Relaxed structures: Li2Fe2PAs

In Li2Fe2PAs, one Fe atom in 8 was replaced by Cr, Mn or Co. All runs used one cell of 24 atoms, in which the atoms and the lattice relaxed.

Li2Fe2PAs (P4mm), relaxed in PBEsol (VASP):
{"group": "P4mm", "cell": {"a": 3.693, "c": 5.945}, "sites": [["As", "1a", 0, 0, 0.2772], ["Fe", "2c", 0, 0.5, 0.5104], ["Li", "1a", 0, 0, 0.8378], ["Li", "1b", 0.5, 0.5, 0.1573], ["P", "1b", 0.5, 0.5, 0.7068]]}

Cr substituting for Fe in Li2Fe2PAs (P4mm), 1 in 8, spin-polarized, relaxed in PBEsol (VASP):
{"group": "Imm2", "cell": {"a": 7.351, "b": 7.377, "c": 12.04}, "sites": [["As", "4c", 0.2459, 0.5, 0.1162], ["As", "4c", 0.249, 0.5, 0.6106], ["Cr", "2a", 0, 0, 0.495], ["Fe", "2a", 0, 0, 0.9955], ["Fe", "2b", 0, 0.5, 0.4927], ["Fe", "2b", 0, 0.5, 0.9959], ["Fe", "8e", 0.2468, 0.2484, 0.4949], ["Li", "4c", 0.2433, 0.5, 0.8287], ["Li", "4c", 0.2486, 0, 0.8316], ["Li", "4d", 0, 0.2498, 0.1708], ["Li", "4d", 0, 0.2518, 0.6746], ["P", "4d", 0, 0.2504, 0.8981], ["P", "4d", 0, 0.2552, 0.39]]}

Co substituting for Fe in Li2Fe2PAs (P4mm), 1 in 8, spin-polarized, relaxed in PBEsol (VASP):
{"group": "Imm2", "cell": {"a": 7.393, "b": 7.399, "c": 11.849}, "sites": [["As", "4c", 0.2494, 0, 0.1114], ["As", "4c", 0.2497, 0, 0.6111], ["Co", "2b", 0, 0.5, 0.4941], ["Fe", "2a", 0, 0, 0.494], ["Fe", "2a", 0, 0, 0.9956], ["Fe", "2b", 0, 0.5, 0.9948], ["Fe", "8e", 0.2492, 0.2509, 0.4948], ["Li", "4c", 0.248, 0.5, 0.8313], ["Li", "4c", 0.2498, 0.5, 0.3315], ["Li", "4d", 0, 0.2499, 0.6711], ["Li", "4d", 0, 0.2515, 0.1712], ["P", "4d", 0, 0.2487, 0.3964], ["P", "4d", 0, 0.2499, 0.897]]}
